PdNiIn2 (Fm-3m)

The starting structure is a calculated one from the Alexandria database (agm002715464).

Method
The geometry is from r2SCAN (our DFT code, 500 eV cutoff) under symmetry constraints. Values from PBEsol (our DFT code) follow a separate relaxation.

Computing times, on virtual CPUs of a shared Intel Xeon server
Method | k-points | One run
r2SCAN (our DFT code) | 11×11×11 | 44 s on 1 CPU
PBEsol (our DFT code) | 11×11×11 | 28 s on 1 CPU
SCAN (VASP) | 11×11×11 | not given
OFR2 (VASP) | 11×11×11 | not given
HSE06 (our DFT code) | 9×9×9 | 1.8 min on 6 CPUs
HISS+SOC (our DFT code) | 9×9×9 | 6.3 min on 16 CPUs
PBEsol+DMFT (w2dynamics) | 16×16×16 | not given
One run is the wall time to compute the 4-atom cell from scratch, at fixed geometry with those k-points, plus any analysis of its bands, orbitals and charges, which differs between methods. DMFT's k-points and times are for primitive cells, which can have fewer atoms, and one run covers its bands and all the iterations of its loop.

The properties listed below are for a state with no moment on Ni. The plasma energy is the unscreened one, from the bands' slopes on the Fermi surface, which was sampled on a fine grid of its own, and not on the k-mesh. It is not the plasmon's energy, which is shifted by transitions between bands. Among metals that have been measured, Drude fits to optical data mostly come within 10% of such values for simple and noble metals. They are up to about 40% lower for transition metals and their compounds, and lower still for strongly correlated ones. The resistivity is only the part that phonons cause in a perfect, ordered crystal, by the Boltzmann equation with harmonic phonons and no thermal expansion. In tests, half of 74 compounds measured 1.1 to 2 times r2SCAN's value, or 1.2 to 2.1 times PBEsol's, in part from their defects. A quarter measured more, carbides often several times as much, and a few about a third less than was computed.

Structure
The crystal is cubic (Fm-3m). Its primitive cell in extended XYZ format, in Å:
4
Lattice="0 3.1991 3.1991 3.1991 0 3.1991 3.1991 3.1991 0" pbc="T T T"
Ni 0 0 0
Pd 3.199 3.199 3.199
In 1.6 1.6 1.6
In 4.799 4.799 4.799

Properties
Formation energy (eV/atom): r2SCAN gives −0.312, PBEsol gives −0.303
Volume per atom (Å³): r2SCAN gives 16.37, PBEsol gives 16.11
Resistivity from phonons at 300 K (mean over directions), in μΩ cm: r2SCAN gives 10.9, PBEsol gives 11.6
Drude plasma energy (mean over directions), in eV: r2SCAN gives 7.38, PBEsol gives 7.24

It has no band gap in r2SCAN, and the states at the Fermi level are mainly Ni d and In p. It has none in HSE06 or HISS+SOC either. Dynamical mean-field theory (PBEsol+DMFT in w2dynamics; U = 8.5 eV and J = 0.93 eV on Ni d) describes the paramagnet at 600 K. Such results depend on U and J. The paramagnet is a Fermi liquid. It has a mass enhancement of 1.2 and no large unscreened d moment.

Stability
At 0 K, r2SCAN finds no imaginary vibration in a supercell of 256 atoms.